ScPtGa (P63/mmc)

This crystal was built from TiPtGa (P63/mmc) by replacing Ti by Sc.

We optimised the atoms and lattice with plane-wave r2SCAN, keeping the symmetry. For comparison we relaxed it with the hybrid HSE06, PBEsol and the hybrid HISS+SOC.

Computing times, on virtual CPUs of a shared AMD EPYC server
Method | k-points | One run
r2SCAN | 10×10×7 | 41 s on 1 CPU
PBEsol | 10×10×7 | 32 s on 1 CPU
r2SCAN+SOC | 10×10×7 | 64 s on 1 CPU
HSE06 | 8×8×6 | 36 s on 6 CPUs
HISS+SOC | 8×8×6 | 1.7 min on 16 CPUs
One run is the wall time to compute the 6-atom cell from scratch, at fixed geometry with those k-points, plus any analysis of its bands, orbitals and charges, which differs between methods.

A machine-learned potential finds that this structure, once disturbed, distorts and gains at least 15 meV per atom. HSE06 tends to make a metal's bands too wide and its moments too large, so a GGA is often nearer to measurement. HISS+SOC tends to make a metal's bands too wide and its moments too large, so a GGA is often nearer to measurement. HISS is a doubly range-separated hybrid on PBE, with exact exchange only at middle range. The density of states is a broadened average over interpolated bands, and can be 20% or more from the value at the Fermi level itself.

Hexagonal, P63/mmc (No. 194), with a = 4.383 Å, c = 6.137 Å
Sc 2a (0, 0, 0)
Ga 2d (2/3, 1/3, 1/4)
Pt 2c (1/3, 2/3, 1/4)

Property | r2SCAN | HSE06 | PBEsol | HISS+SOC
Formation energy (eV/atom) | −1.148 | −1.216 | −1.072 | n/a
Volume per atom (Å³) | 17.02 | 17.09 | 16.63 | 16.91
Bulk modulus (GPa) | n/a | 133 | 137 | n/a
Density of states at E_F (states/eV per atom) | 0.38 | 0.29 | 0.40 | 0.26
Shear modulus (GPa) | n/a | 57 | 55 | n/a
Debye temperature from elasticity (K) | n/a | 307 | 302 | n/a
Highest phonon at Γ (cm⁻¹) | 281 | n/a | 288 | n/a

It has no band gap in r2SCAN, and the states at the Fermi level are mainly Sc d and Ga p. It has none in HSE06 or HISS+SOC either.

A sample of this composition has been made, with a cell that fits Pnma (Heletta et al., 2019).

At 0 K, r2SCAN finds no imaginary vibration at the zone centre, though the machine-learned potential MACE-MPA-0 finds it unstable, with imaginary vibration in a supercell of 48 atoms (down to 65i cm⁻¹).